Tetragonal CsCr4O8 from first principles

The starting structure is that of KCr4O8 (I4/m), with K replaced by Cs.

Method
VASP relaxed the atoms and the lattice in PBE+U, with PBE PAW potentials (O, Cr_pv, Cs_sv), a 520 eV cutoff, Gaussian smearing of 0.05 eV, U = 3.7 eV on Cr d and 8×8×8 k-points along the computed cell's own vectors. r2SCAN was run once at that geometry, with no U, from the same starting spins. Its potential for Cr has the 3p shell in the core. The spins are collinear and spin–orbit coupling is left out, so no moment has an orbital part. An atom's moment is the part within a sphere round it, so the atoms' moments needn't add up to the cell's. In a test, such moments on V to Ni lay typically 0.2 to 0.4 μB from measured ordered moments. In a test, a search of spin orders like the one below ended with antiparallel spins for three in four known antiferromagnets, and with parallel ones for seven in eight ferromagnets.

Computing times, on virtual CPUs of a shared server
Method | k-points | Work | Runs | Total CPU time
PBE+U (VASP) | 8×8×8 | 1 cell of 13 atoms, relaxed | 7 | 7.6 h
r2SCAN (VASP) | 8×8×8 | 1 cell of 13 atoms, fixed geometry | 1 | 41 min
A total includes any relaxation, mostly from another method's geometry, and further runs for band edges, spin states, other properties or references, whose cells and meshes can differ.

In a metal, r2SCAN tends to overstate moments. The PBE+U formation energy is against the pure elements, each relaxed by the same method but with no U on Cr. It includes the fitted corrections of Wang et al. (2021) that the Materials Project uses: −0.687 eV for each O and −1.999 eV for each Cr. In a test on known compounds, such values lay typically 0.05 eV per atom from measured enthalpies, and over 0.18 in one case of ten. It doesn't show whether the crystal is stable against other compounds.

Results
Net spin moment of the 13-atom cell: PBE+U gives 9.00 μB, r2SCAN gives 9.00 μB
Formation energy: PBE+U gives −2.102 eV/atom
Volume: PBE+U gives 11.91 Å³ per atom

In PBE+U the state given has parallel spins, and no gap or one of under 0.1 eV. Its spins started with sizes of 4 μB on Cr. The crystal was first relaxed from a start with parallel spins, and two other patterns of signs were then tried at that geometry. The first state is the one given. The nearest other had antiparallel spins that cancel, and lay 125 meV per atom of Cr above it. An order that wasn't tried may lie lower. The relaxation kept the symmetry of the atoms and their starting spins. Any distortions of under 0.02 Å were then averaged out.

Structure
The crystal is tetragonal, I4/m (No. 87), with a = 10.055 Å, c = 3.063 Å. These and the sites are of the conventional cell, and the computed one has 13 atoms.

Element | Site | Position | Spin moment in PBE+U (μB) | Spin moment in r2SCAN (μB)
O | 8h | 0.2094, 0.1577, 0 | −0.12 | −0.06
O | 8h | 0.4631, 0.1633, 0 | −0.23 | −0.18
Cr | 8h | 0.1610, 0.3457, 0 | 2.59 | 2.47
Cs | 2b | 0, 0, 1/2 | −0.01 | −0.01